Relaxed structures: RbHoS2

Films of RbHoS2 with (11-20) faces were cut to different thicknesses. Each has the bulk's composition, and bare surfaces. The in-plane lattice was held at the bulk's, and all atoms relaxed.

RbHoS2 (R-3m), spin-polarized, not the ground state, relaxed in PBEsol:
{"group": "R-3m", "cell": {"a": 4.014, "c": 22.576}, "sites": [["Ho", "3b", 0, 0, 0.5], ["Rb", "3a", 0, 0, 0], ["S", "6c", 0, 0, 0.2305]]}

RbHoS2 (R-3m), spin-polarized, not the ground state, relaxed in r2SCAN:
{"group": "R-3m", "cell": {"a": 4.052, "c": 22.904}, "sites": [["Ho", "3b", 0, 0, 0.5], ["Rb", "3a", 0, 0, 0], ["S", "6c", 0, 0, 0.2303]]}

The (11-20) surface of RbHoS2 (R-3m), 4.0 Å film, spin-polarized, not the ground state, relaxed in PBEsol:
8
Lattice="7.874 0.0001 0 -2.0463 6.6444 0 0 0 15.0069" pbc="T T F"
Rb -1.023 3.322 6.232
S 1.884 1.402 6.447
S 3.943 5.243 6.447
Ho 3.937 0 7.216
Ho 2.914 3.322 7.791
S 4.967 1.92 8.56
S 0.861 4.724 8.56
Rb 0 0 8.775

The (11-20) surface of RbHoS2 (R-3m), 4.0 Å film, spin-polarized, not the ground state, relaxed in r2SCAN:
8
Lattice="7.985 0.0111 0 -2.0658 6.7079 0 0 0 15.0069" pbc="T T F"
Rb -1.033 3.354 6.205
S 1.958 1.38 6.401
S 3.961 5.339 6.401
Ho 3.993 0.006 7.298
Ho 2.96 3.36 7.709
S 4.994 1.985 8.606
S 0.925 4.734 8.606
Rb 0 0 8.802

The (11-20) surface of RbHoS2 (R-3m), 6.0 Å film, spin-polarized, not the ground state, relaxed in PBEsol:
12
Lattice="7.874 0.0001 0 -2.0463 6.6444 0 0 0 17.0138" pbc="T T F"
Rb -1.023 3.322 6.216
S 2.008 1.672 6.504
S 3.82 4.973 6.504
Ho 3.937 0 6.774
Rb 0 0 8.507
S 5.089 1.632 8.507
Ho 2.914 3.322 8.507
S 0.738 5.012 8.507
Ho 3.937 0 10.239
S 2.008 1.672 10.51
S 3.82 4.973 10.51
Rb -1.023 3.322 10.798

The (11-20) surface of RbHoS2 (R-3m), 6.0 Å film, spin-polarized, not the ground state, relaxed in r2SCAN:
12
Lattice="7.985 0.0111 0 -2.0658 6.7079 0 0 0 17.0138" pbc="T T F"
Rb -1.033 3.354 6.149
S 2.053 1.673 6.476
S 3.866 5.046 6.476
Ho 3.993 0.006 6.771
Rb 0 0 8.507
S 5.152 1.655 8.507
Ho 2.96 3.36 8.507
S 0.767 5.064 8.507
Ho 3.993 0.006 10.243
S 2.053 1.673 10.538
S 3.866 5.046 10.538
Rb -1.033 3.354 10.865
